Relaxed structures: In4AlPSb4

Hydrostatic pressure was applied to In4AlPSb4. The atoms and the lattice relaxed at each pressure.

In4AlPSb4 (P4mm), at 2 GPa, relaxed in PBEsol (VASP):
{"group": "P4mm", "cell": {"a": 3.894, "c": 16.342}, "sites": [["Al", "1a", 0, 0, 0.8183], ["In", "1a", 0, 0, 0.0045], ["In", "1a", 0, 0, 0.2061], ["In", "1a", 0, 0, 0.4557], ["In", "1a", 0, 0, 0.6303], ["P", "1b", 0.5, 0.5, 0.4426], ["Sb", "1b", 0.5, 0.5, 0.0862], ["Sb", "1b", 0.5, 0.5, 0.2874], ["Sb", "1b", 0.5, 0.5, 0.6952], ["Sb", "1b", 0.5, 0.5, 0.8738]]}

In4AlPSb4 (P4mm), at 4 GPa, relaxed in PBEsol (VASP):
{"group": "P4mm", "cell": {"a": 3.675, "c": 16.967}, "sites": [["Al", "1a", 0, 0, 0.795], ["In", "1a", 0, 0, 0.2051], ["In", "1a", 0, 0, 0.4231], ["In", "1a", 0, 0, 0.5973], ["In", "1a", 0, 0, 0.9959], ["P", "1b", 0.5, 0.5, 0.4786], ["Sb", "1b", 0.5, 0.5, 0.1027], ["Sb", "1b", 0.5, 0.5, 0.3142], ["Sb", "1b", 0.5, 0.5, 0.7048], ["Sb", "1b", 0.5, 0.5, 0.8832]]}

In4AlPSb4 (P4mm), at 8 GPa, relaxed in PBEsol (VASP):
{"group": "P4mm", "cell": {"a": 3.427, "c": 18.314}, "sites": [["Al", "1a", 0, 0, 0.7913], ["In", "1a", 0, 0, 0.2063], ["In", "1a", 0, 0, 0.4236], ["In", "1a", 0, 0, 0.5892], ["In", "1a", 0, 0, 0.9901], ["P", "1b", 0.5, 0.5, 0.5046], ["Sb", "1b", 0.5, 0.5, 0.0985], ["Sb", "1b", 0.5, 0.5, 0.314], ["Sb", "1b", 0.5, 0.5, 0.7026], ["Sb", "1b", 0.5, 0.5, 0.8797]]}
